Relaxed structures: Mg2CrMn3S8

In Mg2CrMn3S8, one S atom in 16 (next to 1 Mg and 3 Mn) was replaced by P or As. All runs used one cell of 28 atoms, in which the atoms and the lattice relaxed.

Mg2CrMn3S8 (R-3m), spin-polarized, relaxed in r2SCAN:
{"group": "R-3m", "cell": {"a": 7.254, "c": 17.808}, "sites": [["Cr", "3a", 0, 0, 0], ["Mg", "6c", 0, 0, 0.3736], ["Mn", "9d", 0, 0.5, 0.5], ["S", "6c", 0, 0, 0.2377], ["S", "18h", 0.0322, 0.5161, 0.7518]]}

Mg2CrMn3S8 (R-3m), spin-polarized, relaxed in r2SCAN+rVV10:
{"group": "R-3m", "cell": {"a": 7.228, "c": 17.747}, "sites": [["Cr", "3a", 0, 0, 0], ["Mg", "6c", 0, 0, 0.3736], ["Mn", "9d", 0, 0.5, 0.5], ["S", "6c", 0, 0, 0.2378], ["S", "18h", 0.0319, 0.5159, 0.7518]]}

P substituting for S (next to 1 Mg and 3 Mn) in Mg2CrMn3S8 (R-3m), 1 in 16, spin-polarized, relaxed in r2SCAN:
28
Lattice="3.6208 6.2714 0 3.6208 -6.2714 0 -3.6208 2.0905 -11.8785" pbc="T T T"
Mg 0 0 -11.149
S 0 -2.301 -10.346
S -1.993 1.151 -10.346
S 1.993 1.151 -10.346
S 0 4.181 -10.172
Mn -1.813 3.134 -8.921
Mn 1.813 3.134 -8.921
Mn 0 6.274 -8.921
P 3.621 2.09 -7.732
S 1.988 -1.148 -7.468
S 0 2.295 -7.468
S 1.633 5.124 -7.468
Mg 0 0 -6.648
Cr 0 4.181 -5.94
Mg 3.621 2.09 -5.197
S 1.987 -3.034 -4.427
S 3.621 -0.204 -4.427
S 1.634 3.238 -4.427
S 0 0 -4.241
Mn 3.621 -4.181 -2.964
Mn 1.81 -1.045 -2.964
Mn 5.431 -1.045 -2.964
S 3.621 -2.09 -1.683
S 1.638 0.945 -1.506
S 5.604 0.945 -1.506
S 3.621 4.381 -1.506
Mg 3.621 2.09 -0.701
Cr 0 0 0

P substituting for S (next to 1 Mg and 3 Mn) in Mg2CrMn3S8 (R-3m), 1 in 16, spin-polarized, relaxed in PBEsol:
28
Lattice="3.4891 6.0434 0 3.4891 -6.0434 0 -3.4891 2.0145 -11.5847" pbc="T T T"
Mg 0 0 -10.875
S 0 -2.246 -10.018
S -1.945 1.123 -10.018
S 1.945 1.123 -10.018
S 0 4.029 -9.939
Mn 1.735 -3.027 -8.694
Mn 3.489 0.012 -8.694
Mn 1.755 3.016 -8.694
P 3.489 2.014 -7.521
S 1.938 -1.119 -7.357
S 0 2.238 -7.357
S 1.551 4.924 -7.357
Mg 0 0 -6.482
Cr 3.489 -2.014 -5.785
Mg 3.489 2.014 -5.051
S 1.947 -2.905 -4.218
S 3.489 -0.234 -4.218
S 1.542 3.138 -4.218
S 0 0 -4.064
Mn 3.489 -4.026 -2.89
Mn 1.747 -1.009 -2.89
Mn 5.231 -1.009 -2.89
S 3.489 -2.014 -1.707
S 1.546 0.893 -1.566
S 5.432 0.893 -1.566
S 3.489 4.258 -1.566
Mg 3.489 2.014 -0.729
Cr 0 0 -0.01

P substituting for S (next to 1 Mg and 3 Mn) in Mg2CrMn3S8 (R-3m), 1 in 16, spin-polarized, relaxed in r2SCAN+rVV10:
28
Lattice="3.6081 6.2493 0 3.6081 -6.2493 0 -3.6081 2.0831 -11.8362" pbc="T T T"
Mg 0 0 -11.108
S 0 -2.291 -10.31
S -1.984 1.146 -10.31
S 1.984 1.146 -10.31
S 0 4.166 -10.138
Mn -1.807 3.123 -8.888
Mn 1.807 3.123 -8.888
Mn 0 6.253 -8.888
P 3.608 2.083 -7.698
S 1.979 -1.143 -7.442
S 0 2.285 -7.442
S 1.629 5.107 -7.442
Mg 0 0 -6.626
Cr 0 4.166 -5.919
Mg 3.608 2.083 -5.178
S 1.979 -3.024 -4.41
S 3.608 -0.202 -4.41
S 1.629 3.226 -4.41
S 0 0 -4.229
Mn 3.608 -4.166 -2.954
Mn 1.804 -1.042 -2.954
Mn 5.412 -1.042 -2.954
S 3.608 -2.083 -1.674
S 1.633 0.943 -1.503
S 5.583 0.943 -1.503
S 3.608 4.363 -1.503
Mg 3.608 2.083 -0.701
Cr 0 0 -0.001

As substituting for S (next to 1 Mg and 3 Mn) in Mg2CrMn3S8 (R-3m), 1 in 16, spin-polarized, relaxed in r2SCAN:
28
Lattice="3.632 6.2908 0 3.632 -6.2908 0 -3.632 2.0969 -11.8907" pbc="T T T"
Mg 0 0 -11.157
S 0 -2.312 -10.355
S -2.002 1.156 -10.355
S 2.002 1.156 -10.355
S 0 4.194 -10.23
Mn -1.788 3.161 -8.958
Mn 1.788 3.161 -8.958
Mn 0 6.259 -8.958
As 3.632 2.097 -7.666
S 1.997 -1.153 -7.488
S 0 2.306 -7.488
S 1.635 5.138 -7.488
Mg 0 0 -6.665
Cr 0 4.194 -5.959
Mg 3.632 2.097 -5.067
S 2.007 -3.035 -4.425
S 3.632 -0.22 -4.425
S 1.625 3.255 -4.425
S 0 0 -4.253
Mn 3.632 -4.194 -2.964
Mn 1.816 -1.048 -2.964
Mn 5.448 -1.048 -2.964
S 3.632 -2.097 -1.68
S 1.639 0.946 -1.514
S 5.625 0.946 -1.514
S 3.632 4.398 -1.514
Mg 3.632 2.097 -0.737
Cr 0 0 0

As substituting for S (next to 1 Mg and 3 Mn) in Mg2CrMn3S8 (R-3m), 1 in 16, spin-polarized, relaxed in PBEsol:
28
Lattice="3.5005 6.063 0 3.5005 -6.063 0 -3.5005 2.021 -11.5899" pbc="T T T"
Mg 0 0 -10.878
S 0 -2.254 -10.021
S -1.952 1.127 -10.021
S 1.952 1.127 -10.021
S 0 4.042 -9.995
Mn -1.722 3.048 -8.727
Mn 1.722 3.048 -8.727
Mn 0 6.03 -8.727
S 1.95 -1.126 -7.373
As 3.5 2.021 -7.446
S 0 2.252 -7.373
S 1.55 4.937 -7.373
Mg 0 0 -6.501
Cr 3.5 -2.021 -5.792
Mg 3.5 2.021 -4.912
S 1.968 -2.906 -4.212
S 3.5 -0.252 -4.212
S 1.532 3.157 -4.212
S 0 0 -4.076
Mn 3.5 -4.043 -2.889
Mn 1.749 -1.01 -2.889
Mn 5.251 -1.01 -2.889
S 3.5 -2.021 -1.707
S 1.545 0.892 -1.569
S 5.456 0.892 -1.569
S 3.5 4.279 -1.569
Mg 3.5 2.021 -0.778
Cr 0 0 -0.007

As substituting for S (next to 1 Mg and 3 Mn) in Mg2CrMn3S8 (R-3m), 1 in 16, spin-polarized, relaxed in r2SCAN+rVV10:
28
Lattice="3.6197 6.2695 0 3.6197 -6.2695 0 -3.6197 2.0898 -11.8499" pbc="T T T"
Mg 0 0 -11.116
S 0 -2.302 -10.321
S -1.993 1.151 -10.321
S 1.993 1.151 -10.321
S 0 4.18 -10.197
Mn -1.783 3.15 -8.926
Mn 1.783 3.15 -8.926
Mn 0 6.238 -8.926
As 3.62 2.09 -7.632
S 1.989 -1.148 -7.462
S 0 2.296 -7.462
S 1.631 5.121 -7.462
Mg 0 0 -6.644
Cr 0 4.18 -5.939
Mg 3.62 2.09 -5.048
S 1.999 -3.026 -4.409
S 3.62 -0.218 -4.409
S 1.621 3.244 -4.409
S 0 0 -4.242
Mn 3.62 -4.18 -2.954
Mn 1.81 -1.045 -2.954
Mn 5.429 -1.045 -2.954
S 3.62 -2.09 -1.67
S 1.636 0.944 -1.51
S 5.604 0.944 -1.51
S 3.62 4.381 -1.51
Mg 3.62 2.09 -0.737
Cr 0 0 0
